Relaxed structures: LuPd3

Films of LuPd3 with (111) faces were cut to different thicknesses. Each has the bulk's composition, and bare surfaces. The in-plane lattice was held at the bulk's, and all atoms relaxed.

LuPd3 (Pm-3m), relaxed in PBEsol (VASP):
{"group": "Pm-3m", "cell": {"a": 4.006}, "sites": [["Lu", "1a", 0, 0, 0], ["Pd", "3c", 0, 0.5, 0.5]]}

The (111) surface of LuPd3 (Pm-3m), 4.6 Å film, relaxed in PBEsol (VASP):
8
Lattice="5.6653 0 0 -2.8327 4.9063 0 0 0 15.3128" pbc="T T F"
Lu 2.833 1.635 6.526
Pd 0 1.651 6.551
Pd -1.403 4.081 6.551
Pd 1.403 4.081 6.551
Pd 1.43 0.826 8.762
Pd 4.235 0.826 8.762
Lu 0 3.271 8.787
Pd 2.833 3.255 8.762

The (111) surface of LuPd3 (Pm-3m), 6.9 Å film, relaxed in PBEsol (VASP):
12
Lattice="5.6653 0 0 -2.8327 4.9063 0 0 0 17.6256" pbc="T T F"
Pd 0 1.63 6.543
Lu 2.833 1.635 6.521
Pd -1.421 4.091 6.543
Pd 1.421 4.091 6.543
Pd 1.416 0.818 8.813
Pd 4.249 0.818 8.813
Lu 0 3.271 8.813
Pd 2.833 3.271 8.813
Lu 0 0 11.105
Pd 2.833 0.005 11.083
Pd 1.421 2.451 11.083
Pd 4.245 2.451 11.083

The (111) surface of LuPd3 (Pm-3m), 9.3 Å film, relaxed in PBEsol (VASP):
16
Lattice="5.6653 0 0 -2.8327 4.9063 0 0 0 19.9383" pbc="T T F"
Pd 0 1.627 6.549
Lu 2.833 1.635 6.534
Pd -1.424 4.093 6.549
Pd 1.424 4.093 6.549
Pd 1.427 0.824 8.81
Pd 4.238 0.824 8.81
Lu 0 3.271 8.804
Pd 2.833 3.258 8.81
Lu 0 0 11.134
Pd 2.833 0.013 11.129
Pd 1.427 2.447 11.129
Pd 4.238 2.447 11.129
Pd 0 1.644 13.389
Lu 2.833 1.635 13.405
Pd -1.409 4.084 13.389
Pd 1.409 4.084 13.389
